Crystal record: Al2TeSeS3 (Cm)

Al2TeSeS3 was modelled from Ga2Te5 (C2/m) by replacing 60% of the Te by S in an ordered pattern, then replacing Ga by Al, then replacing 50% of the Te by Se in an ordered pattern.

Structure relaxed by r2SCAN+D3(BJ) in the program VASP. Relaxed separately: the hybrid HSE06+D3(BJ) (VASP) and rev-vdW-DF2 (VASP).

Computing times, on virtual CPUs of a shared AMD EPYC server
Method | k-points | One run
r2SCAN+D3(BJ) (VASP) | 6×6×6 | not given
r2SCAN+D3(BJ) (GPAW) | 6×6×6 | 3.4 min on 6 CPUs
rev-vdW-DF2 (VASP) | 6×6×6 | not given
r2SCAN+D3(BJ) (GPAW, second run) | 6×6×6 | 6.2 min on 2 CPUs
v2-sregTM (VASP) | 6×6×6 | not given
PBE0 (VASP) | 4×4×4 | not given
HSE06+D3(BJ) (VASP) | 4×4×4 | not given
One run is the wall time to compute the 7-atom cell from scratch, at fixed geometry with those k-points, plus any analysis of its bands, orbitals and charges, which differs between methods. Semilocal runs correct the energies, forces and stresses of HSE06+D3(BJ) (VASP) for a coarse k-mesh, and a single run's time leaves them out.

A machine-learned potential finds that this structure, once disturbed, distorts and gains at least 10 meV per atom. Spin-orbit coupling is left out of the properties listed below, though the crystal holds Te. The formation energy's elemental references include the S8 molecule. HSE06+D3(BJ) (VASP): In tests on layered crystals, this functional made a layer's own lattice about 1% too small, and put the layers about 3% too close. The HSE06+D3(BJ) k-mesh is coarse, which can put its gap about 0.05 eV off.

data_Al2TeSeS3
_symmetry_space_group_name_H-M 'Cm'
_symmetry_Int_Tables_number 8
_cell_length_a 12.788
_cell_length_b 3.689
_cell_length_c 8.833
_cell_angle_alpha 90
_cell_angle_beta 126.03
_cell_angle_gamma 90
loop_
_atom_site_label
_atom_site_fract_x
_atom_site_fract_y
_atom_site_fract_z
Al1 0.6376 0 0.4136
Al2 0.3721 0 0.602
S1 0.9963 0 0.9904
S2 0.8159 0 0.4103
S3 0.19 0 0.6003
Se1 0.5797 0 0.8741
Te1 0.4083 0 0.1093

At 0 K, r2SCAN+D3(BJ) finds a vibration that is very soft or unstable.

Property | r2SCAN+D3(BJ) | HSE06+D3(BJ) | rev-vdW-DF2
Band gap (eV) | 1.41 | 1.66 | 1.10
Formation energy (eV/atom) | −0.707 | −0.684 | −0.669
Volume per atom (Å³) | 24.07 | 22.53 | 23.99
Harmonic-mean electron mass (m_e) | 0.283 | 0.260 | 0.235

In r2SCAN+D3(BJ) the gap is indirect; the valence edge is mainly Se p and Te p. PBE0 typically makes a semiconductor's gap 0.5 eV too wide. The hybrid PBE0 in the program VASP disagrees on the band gap, giving 2.39 eV.